Computed properties of NaBSe2 (I-42d)

This crystal was built from AgBSe2 (I-42d) by replacing Ag by Na.

How was it computed?
The geometry is from PBEsol (VASP, 520 eV cutoff) under symmetry constraints. Values from the hybrid HSE06 (VASP), the machine-learned potential PET-OMat-S and r2SCAN (VASP) follow a separate relaxation.

Computing times, on virtual CPUs of a shared AMD EPYC server
Method | k-points | One run
PBEsol (VASP) | 6×6×6 | 78 s on 1 CPU
r2SCAN (VASP) | 6×6×6 | 3.3 min on 1 CPU
M08-HX (VASP) | 3×3×3 | 3.7 min on 2 CPUs
HSE06 (VASP) | 3×3×3 | 76 s on 12 CPUs
RPA@r2SCAN (VASP) | n/a | 52 min on 16 CPUs
PET-OMat-S | n/a | under 1 s on 1 CPU
One run is the wall time to compute the 8-atom cell from scratch, at fixed geometry with those k-points, plus any analysis of its bands, orbitals and charges, which differs between methods. Semilocal runs correct the energies, forces and stresses of HSE06 (VASP) for a coarse k-mesh, and a single run's time leaves them out. The RPA's time for a cell covers about twenty starts of its program, on the primitive cell and several k-meshes, which count as one run.

The cell's proportions changed by 27% as it relaxed. The HSE06 k-mesh is coarse, which can put its gap about 0.05 eV off.

Where are the atoms?
{"space_group": "I-42d (No. 122)", "abc_angstrom": [6.232, 6.232, 8.005], "angles": [90, 90, 90], "sites": [["B", "4b", 0, 0, 0.5], ["Se", "8d", 0.25, 0.152, 0.375], ["Na", "4a", 0, 0, 0]]}

Na has 4 Se at 2.85 Å; B has 4 Se at 2.08 Å.

What does the calculation predict?
Property | PBEsol | HSE06 | PET-OMat-S | r2SCAN
Band gap (eV) | 2.44 | 3.42 | n/a | 2.93
Formation energy (eV/atom) | −0.496 | −0.579 | −0.494 | −0.620
Volume per atom (Å³) | 19.43 | 19.64 | 20.25 | 19.67
Mean static permittivity | 10.1 | n/a | n/a | n/a
Bulk modulus (GPa) | 51 | n/a | n/a | n/a
Harmonic-mean electron mass (m_e) | n/a | 0.592 | n/a | n/a

In PBEsol the gap is direct; the valence edge is mainly Se p. M08-HX typically makes a semiconductor's gap 2.1 eV too wide. The hybrid M08-HX in the program VASP disagrees on the band gap, giving 5.39 eV.

What is known of its stability?
At 0 K, PBEsol finds no imaginary vibration at the zone centre, though PET-OMat-S finds almost no stiffness against one strain. The RPA's numerical error is about 5 meV per atom in a crystal with a clear gap and 15 in one without, or at times three times that, so it doesn't resolve smaller differences. In RPA@r2SCAN (VASP), at the PBEsol geometry and so with some strain energy, this crystal's formation energy from the elements is −0.659 eV/atom.